Computed properties of W4S5SeTe2 (Cm)

The starting structure is that of WS2 (P6_3/mmc), with 1/4 of the S replaced by Te and 1/8 of the S replaced by Se in one ordered arrangement.

How was it computed?
r2SCAN+D3(BJ): meta-GGA DFT (VASP), gave the structure
PET-OMat-S+D3(BJ): machine-learned potential, relaxed for itself

Computing times, on virtual CPUs of a shared AMD EPYC server
Method | k-points | One run
r2SCAN+D3(BJ) (VASP) | 7×5×7 | 3.4 min on 8 CPUs
r2SCAN (VASP) | 7×5×7 | 6.3 min on 6 CPUs
PET-OMat-S+D3(BJ) | n/a | under 1 s on 1 CPU
One run is the wall time to compute the 12-atom cell from scratch, at fixed geometry with those k-points, plus any analysis of its bands, orbitals and charges, which differs between methods.

The formation energy's elemental references include the S8 molecule.

Where are the atoms?
data_W4S5SeTe2
_symmetry_space_group_name_H-M 'Cm'
_symmetry_Int_Tables_number 8
_cell_length_a 26.506
_cell_length_b 3.269
_cell_length_c 5.661
_cell_angle_alpha 90
_cell_angle_beta 102.33
_cell_angle_gamma 90
loop_
_atom_site_label
_atom_site_fract_x
_atom_site_fract_y
_atom_site_fract_z
S1 0.8099 0 0.1426
S2 0.9284 0 0.2617
S3 0.1929 0 0.8598
S4 0.3112 0 0.645
S5 0.693 0 0.3597
Se1 0.4344 0 0.7676
Te1 0.0606 0 0.7269
Te2 0.5604 0 0.2278
W1 0.635 0 0.9688
W2 0.3694 0 0.0394
W3 0.1351 0 0.4683
W4 0.8694 0 0.5325

What is known of its stability?
At 0 K, PET-OMat-S+D3(BJ) finds no imaginary vibration in a supercell of 24 atoms.

What does the calculation predict?
Formation energy (eV/atom): r2SCAN+D3(BJ) gives −0.655, PET-OMat-S+D3(BJ) gives −0.640
Bulk modulus (GPa): PET-OMat-S+D3(BJ) gives 58